Relaxed structures: HfTa4C3N

A uniaxial stress strained HfTa4C3N along [100]. Positive strain is tensile. Indices refer to the conventional cell of the ordered crystal (Cm). On the tetragonal axes of the simpler crystal in which N and C aren't told apart, [100] is of the type <110>. The atoms and the rest of the lattice relaxed, so that the only stress is the imposed one.

HfTa4C3N (Cm), -0.5% uniaxial strain along [100], relaxed in r2SCAN (VASP):
{"group": "Cm", "cell": {"a": 9.919, "b": 4.459, "c": 7.027, "beta": 134.69}, "sites": [["C", "2a", 0.1959, 0.5, 0.7944], ["C", "2a", 0.3055, 0, 0.2034], ["C", "2a", 0.3997, 0.5, 0.5974], ["Hf", "2a", 0.0007, 0, 0.0031], ["N", "2a", 0.0987, 0, 0.4034], ["Ta", "2a", 0.1098, 0.5, 0.4178], ["Ta", "2a", 0.1902, 0, 0.8014], ["Ta", "2a", 0.3041, 0.5, 0.198], ["Ta", "2a", 0.3954, 0, 0.5811]]}

HfTa4C3N (Cm), -0.5% uniaxial strain along [100], relaxed in PBEsol (VASP):
{"group": "Cm", "cell": {"a": 9.877, "b": 4.427, "c": 6.998, "beta": 134.7}, "sites": [["C", "2a", 0.1956, 0.5, 0.7952], ["C", "2a", 0.3046, 0, 0.2025], ["C", "2a", 0.3993, 0.5, 0.5967], ["Hf", "2a", 0.0007, 0, 0.0026], ["N", "2a", 0.0996, 0, 0.404], ["Ta", "2a", 0.1093, 0.5, 0.4184], ["Ta", "2a", 0.1899, 0, 0.8001], ["Ta", "2a", 0.3067, 0.5, 0.1996], ["Ta", "2a", 0.3942, 0, 0.581]]}

HfTa4C3N (Cm), +0.5% uniaxial strain along [100], relaxed in r2SCAN (VASP):
{"group": "Cm", "cell": {"a": 9.97, "b": 4.447, "c": 7.065, "beta": 134.85}, "sites": [["C", "2a", 0.1962, 0.5, 0.5978], ["C", "2a", 0.3053, 0, 0.4073], ["C", "2a", 0.3991, 0.5, 0.2011], ["Hf", "2a", 0.0007, 0, 0.9985], ["N", "2a", 0.099, 0, 0.7945], ["Ta", "2a", 0.1097, 0.5, 0.801], ["Ta", "2a", 0.189, 0, 0.577], ["Ta", "2a", 0.305, 0.5, 0.4118], ["Ta", "2a", 0.3961, 0, 0.211]]}

HfTa4C3N (Cm), +0.5% uniaxial strain along [100], relaxed in PBEsol (VASP):
{"group": "Cm", "cell": {"a": 9.919, "b": 4.418, "c": 7.033, "beta": 134.82}, "sites": [["C", "2a", 0.0994, 0, 0.4035], ["C", "2a", 0.1977, 0.5, 0.7991], ["C", "2a", 0.398, 0.5, 0.5936], ["Hf", "2a", 0.0018, 0, 0.001], ["N", "2a", 0.3041, 0, 0.2041], ["Ta", "2a", 0.1109, 0.5, 0.4221], ["Ta", "2a", 0.1862, 0, 0.7914], ["Ta", "2a", 0.3096, 0.5, 0.2004], ["Ta", "2a", 0.3923, 0, 0.5848]]}

HfTa4C3N (Cm), +1% uniaxial strain along [100], relaxed in r2SCAN (VASP):
{"group": "Cm", "cell": {"a": 9.959, "b": 4.441, "c": 7.077, "beta": 134.66}, "sites": [["C", "2a", 0.0984, 0, 0.4021], ["C", "2a", 0.1981, 0.5, 0.7994], ["C", "2a", 0.398, 0.5, 0.5928], ["Hf", "2a", 0.0022, 0, 0.0014], ["N", "2a", 0.3043, 0, 0.2052], ["Ta", "2a", 0.1124, 0.5, 0.4239], ["Ta", "2a", 0.1847, 0, 0.7882], ["Ta", "2a", 0.3091, 0.5, 0.1995], ["Ta", "2a", 0.3929, 0, 0.5876]]}

HfTa4C3N (Cm), +1% uniaxial strain along [100], relaxed in PBEsol (VASP):
{"group": "Cm", "cell": {"a": 9.905, "b": 4.414, "c": 7.039, "beta": 134.59}, "sites": [["C", "2a", 0.0994, 0, 0.4034], ["C", "2a", 0.1978, 0.5, 0.7995], ["C", "2a", 0.3981, 0.5, 0.5937], ["Hf", "2a", 0.0018, 0, 0.001], ["N", "2a", 0.304, 0, 0.2039], ["Ta", "2a", 0.1113, 0.5, 0.4229], ["Ta", "2a", 0.1858, 0, 0.7907], ["Ta", "2a", 0.3099, 0.5, 0.2008], ["Ta", "2a", 0.392, 0, 0.5842]]}

HfTa4C3N (Cm), +1% uniaxial strain along [100], other dimensions held, relaxed in r2SCAN (VASP):
{"group": "Cm", "cell": {"a": 9.981, "b": 4.453, "c": 7.081, "beta": 134.69}, "sites": [["C", "2a", 0.1963, 0.5, 0.5979], ["C", "2a", 0.3053, 0, 0.4073], ["C", "2a", 0.3988, 0.5, 0.2006], ["Hf", "2a", 0.0007, 0, 0.9985], ["N", "2a", 0.0991, 0, 0.7948], ["Ta", "2a", 0.11, 0.5, 0.8008], ["Ta", "2a", 0.1881, 0, 0.5756], ["Ta", "2a", 0.3056, 0.5, 0.4128], ["Ta", "2a", 0.3963, 0, 0.2118]]}

HfTa4C3N (Cm), +1% uniaxial strain along [100], other dimensions held, relaxed in PBEsol (VASP):
{"group": "Cm", "cell": {"a": 9.933, "b": 4.423, "c": 7.052, "beta": 134.69}, "sites": [["C", "2a", 0.1959, 0.5, 0.5965], ["C", "2a", 0.3044, 0, 0.4064], ["C", "2a", 0.3983, 0.5, 0.2005], ["Hf", "2a", 0.0008, 0, 0.9989], ["N", "2a", 0.1002, 0, 0.7962], ["Ta", "2a", 0.1094, 0.5, 0.7994], ["Ta", "2a", 0.1879, 0, 0.5765], ["Ta", "2a", 0.3082, 0.5, 0.4163], ["Ta", "2a", 0.3949, 0, 0.2093]]}
